Relaxed structures: AgSn5

Films of AgSn5 with (010) faces were cut to different thicknesses. Each has the bulk's composition, and bare surfaces. The in-plane lattice was held at the bulk's, and all atoms relaxed.

AgSn5 (Cmmm), relaxed in PBEsol (VASP) (doubtful: it relaxed to a cell whose proportions differ from the given one's by over 8%):
{"group": "Cmmm", "cell": {"a": 5.085, "b": 14.714, "c": 3.969}, "sites": [["Ag", "2a", 0, 0, 0], ["Sn", "2c", 0, 0.5, 0.5], ["Sn", "4i", 0, 0.3268, 0], ["Sn", "4j", 0, 0.1475, 0.5]]}

The (010) surface of AgSn5 (Cmmm), 7.3 Å film, relaxed in r2SCAN (VASP):
6
Lattice="4.2407 0 0 0 5.0032 0 0 0 18.0874" pbc="T T F"
Sn 0 0 6.722
Sn 2.12 2.502 6.845
Sn 2.12 0 9.044
Ag 0 2.502 9.044
Sn 2.12 2.502 11.242
Sn 0 0 11.366

The (010) surface of AgSn5 (Cmmm), 7.3 Å film, relaxed in PBEsol (VASP):
6
Lattice="3.9698 0 0 0 5.084 0 0 0 18.0874" pbc="T T F"
Sn 0 0 6.678
Sn 1.985 2.542 6.851
Sn 1.985 0 9.044
Ag 0 2.542 9.044
Sn 1.985 2.542 11.237
Sn 0 0 11.41

The (010) surface of AgSn5 (Cmmm), 14.7 Å film, relaxed in r2SCAN (VASP):
12
Lattice="4.2407 0 0 0 5.0032 0 0 0 25.4318" pbc="T T F"
Sn 0 0 6.603
Sn 2.12 2.502 6.888
Sn 2.12 0 8.89
Ag 0 2.502 9.137
Sn 0 0 11.194
Sn 2.12 2.502 11.617
Sn 2.12 0 13.815
Sn 0 2.502 14.238
Ag 0 0 16.295
Sn 2.12 2.502 16.541
Sn 2.12 0 18.544
Sn 0 2.502 18.829

The (010) surface of AgSn5 (Cmmm), 14.7 Å film, relaxed in PBEsol (VASP):
12
Lattice="3.9698 0 0 0 5.084 0 0 0 25.4318" pbc="T T F"
Sn 0 0 6.573
Sn 1.985 2.542 6.724
Sn 1.985 0 8.946
Ag 0 2.542 8.909
Sn 1.985 2.542 11.165
Sn 0 0 11.535
Sn 0 2.542 13.897
Sn 1.985 0 14.267
Ag 0 0 16.523
Sn 1.985 2.542 16.486
Sn 1.985 0 18.708
Sn 0 2.542 18.859

The (010) surface of AgSn5 (Cmmm), 22.0 Å film, relaxed in r2SCAN (VASP):
18
Lattice="4.2407 0 0 0 5.0032 0 0 0 32.7762" pbc="T T F"
Sn 0 0 6.6
Sn 2.12 2.502 6.624
Ag 0 2.502 8.74
Sn 2.12 0 8.895
Sn 2.12 2.502 10.893
Sn 0 0 11.729
Sn 0 2.502 13.971
Sn 2.12 0 14.153
Ag 0 0 16.388
Sn 2.12 2.502 16.388
Sn 2.12 0 18.623
Sn 0 2.502 18.805
Sn 0 0 21.047
Sn 2.12 2.502 21.883
Sn 2.12 0 23.881
Ag 0 2.502 24.036
Sn 0 0 26.176
Sn 2.12 2.502 26.152

The (010) surface of AgSn5 (Cmmm), 22.0 Å film, relaxed in PBEsol (VASP):
18
Lattice="3.9698 0 0 0 5.084 0 0 0 32.7762" pbc="T T F"
Sn 0 0 6.554
Sn 1.985 2.542 6.643
Ag 0 2.542 8.819
Sn 1.985 0 8.928
Sn 1.985 2.542 11.017
Sn 0 0 11.598
Sn 0 2.542 13.818
Sn 1.985 0 14.192
Ag 0 0 16.388
Sn 1.985 2.542 16.388
Sn 1.985 0 18.584
Sn 0 2.542 18.958
Sn 0 0 21.178
Sn 1.985 2.542 21.759
Sn 1.985 0 23.848
Ag 0 2.542 23.957
Sn 1.985 2.542 26.133
Sn 0 0 26.222
